Relaxed structures: Pt5SSe5Te4

In Pt5SSe5Te4, every Pt atom was replaced by Ti or Sn. Each began in the structure of Pt5SSe5Te4, and the atoms and the lattice relaxed within its symmetry.

Pt5SSe5Te4 (P3m1), relaxed in PBE+D3(BJ) (GPAW):
{"group": "P3m1", "cell": {"a": 3.875, "c": 24.275}, "sites": [["Pt", "1a", 0, 0, 0], ["Pt", "1a", 0, 0, 0.1921], ["Pt", "1a", 0, 0, 0.4096], ["Pt", "1a", 0, 0, 0.6029], ["Pt", "1a", 0, 0, 0.797], ["S", "1b", "1/3", "2/3", 0.457], ["Se", "1b", "1/3", "2/3", 0.0512], ["Se", "1b", "1/3", "2/3", 0.6552], ["Se", "1c", "2/3", "1/3", 0.1391], ["Se", "1c", "2/3", "1/3", 0.7445], ["Se", "1c", "2/3", "1/3", 0.9497], ["Te", "1b", "1/3", "2/3", 0.2495], ["Te", "1b", "1/3", "2/3", 0.8543], ["Te", "1c", "2/3", "1/3", 0.3524], ["Te", "1c", "2/3", "1/3", 0.5454]]}

Sn5SSe5Te4 (P3m1), held on the lattice of Pt5SSe5Te4, relaxed in PBE+D3(BJ) (GPAW):
{"group": "P3m1", "cell": {"a": 3.875, "c": 24.274}, "sites": [["S", "1b", "1/3", "2/3", 0.4689], ["Se", "1b", "1/3", "2/3", 0.0596], ["Se", "1b", "1/3", "2/3", 0.6664], ["Se", "1c", "2/3", "1/3", 0.1276], ["Se", "1c", "2/3", "1/3", 0.7333], ["Se", "1c", "2/3", "1/3", 0.9397], ["Sn", "1a", 0, 0, 0.0003], ["Sn", "1a", 0, 0, 0.1874], ["Sn", "1a", 0, 0, 0.4143], ["Sn", "1a", 0, 0, 0.6065], ["Sn", "1a", 0, 0, 0.7936], ["Te", "1b", "1/3", "2/3", 0.2583], ["Te", "1b", "1/3", "2/3", 0.8629], ["Te", "1c", "2/3", "1/3", 0.3438], ["Te", "1c", "2/3", "1/3", 0.5374]]}
